Relaxed structures: C3N

In C3N, every C atom was replaced by B, O, Si or Ge. Each began in the structure of C3N, and the atoms and the lattice relaxed within its symmetry.

C3N (Cmmm), relaxed in r2SCAN+rVV10 (VASP):
{"group": "Cmmm", "cell": {"a": 4.255, "b": 7.367, "c": 6.253}, "sites": [["C", "4g", 0.1667, 0, 0], ["C", "8p", 0.1667, 0.3334, 0], ["N", "4j", 0, 0.4248, 0.5]]}

C3N (Cmmm), relaxed in rev-vdW-DF2 (VASP):
{"group": "Cmmm", "cell": {"a": 4.269, "b": 7.392, "c": 6.357}, "sites": [["C", "4g", 0.1667, 0, 0], ["C", "8p", 0.1666, 0.3334, 0], ["N", "4j", 0, 0.4247, 0.5]]}

C3N (Cmmm), relaxed in optPBE-vdW (VASP):
{"group": "Cmmm", "cell": {"a": 4.28, "b": 7.412, "c": 6.475}, "sites": [["C", "4g", 0.1667, 0, 0], ["C", "8p", 0.1667, 0.3334, 0], ["N", "4j", 0, 0.4249, 0.5]]}

B3N (Cmmm), unstable to distortion according to a learned potential, relaxed in r2SCAN+rVV10 (VASP):
{"group": "Cmmm", "cell": {"a": 5.904, "b": 5.986, "c": 6.646}, "sites": [["B", "4g", 0.1381, 0, 0], ["B", "8p", 0.1377, 0.3324, 0], ["N", "4j", 0, 0.4074, 0.5]]}

B3N (Cmmm), unstable to distortion according to a learned potential, relaxed in rev-vdW-DF2 (VASP):
{"group": "Cmmm", "cell": {"a": 5.91, "b": 6.008, "c": 6.707}, "sites": [["B", "4g", 0.1382, 0, 0], ["B", "8p", 0.1378, 0.3324, 0], ["N", "4j", 0, 0.4074, 0.5]]}

B3N (Cmmm), unstable to distortion according to a learned potential, relaxed in optPBE-vdW (VASP):
{"group": "Cmmm", "cell": {"a": 5.91, "b": 6.049, "c": 6.843}, "sites": [["B", "4g", 0.1383, 0, 0], ["B", "8p", 0.138, 0.3326, 0], ["N", "4j", 0, 0.4079, 0.5]]}

Si3N (Cmmm), unstable to distortion according to a learned potential, relaxed in r2SCAN+rVV10 (VASP):
{"group": "Cmmm", "cell": {"a": 6.718, "b": 11.619, "c": 6.772}, "sites": [["N", "4j", 0, 0.4523, 0.5], ["Si", "4g", 0.1665, 0, 0], ["Si", "8p", 0.1667, 0.3333, 0]]}

Si3N (Cmmm), unstable to distortion according to a learned potential, relaxed in rev-vdW-DF2 (VASP):
{"group": "Cmmm", "cell": {"a": 6.757, "b": 11.681, "c": 6.672}, "sites": [["N", "4j", 0, 0.4523, 0.5], ["Si", "4g", 0.1664, 0, 0], ["Si", "8p", 0.1667, 0.3333, 0]]}

Si3N (Cmmm), unstable to distortion according to a learned potential, relaxed in optPBE-vdW (VASP):
{"group": "Cmmm", "cell": {"a": 6.777, "b": 11.717, "c": 6.736}, "sites": [["N", "4j", 0, 0.4524, 0.5], ["Si", "4g", 0.1664, 0, 0], ["Si", "8p", 0.1667, 0.3333, 0]]}

Ge3N (Cmmm), unstable to distortion according to a learned potential, relaxed in rev-vdW-DF2 (VASP):
{"group": "Cmmm", "cell": {"a": 7.073, "b": 12.226, "c": 6.656}, "sites": [["Ge", "4g", 0.1664, 0, 0], ["Ge", "8p", 0.1667, 0.3333, 0], ["N", "4j", 0, 0.4545, 0.5]]}

Ge3N (Cmmm), unstable to distortion according to a learned potential, relaxed in optPBE-vdW (VASP):
{"group": "Cmmm", "cell": {"a": 7.129, "b": 12.322, "c": 6.636}, "sites": [["Ge", "4g", 0.1663, 0, 0], ["Ge", "8p", 0.1668, 0.3332, 0], ["N", "4j", 0, 0.4548, 0.5]]}
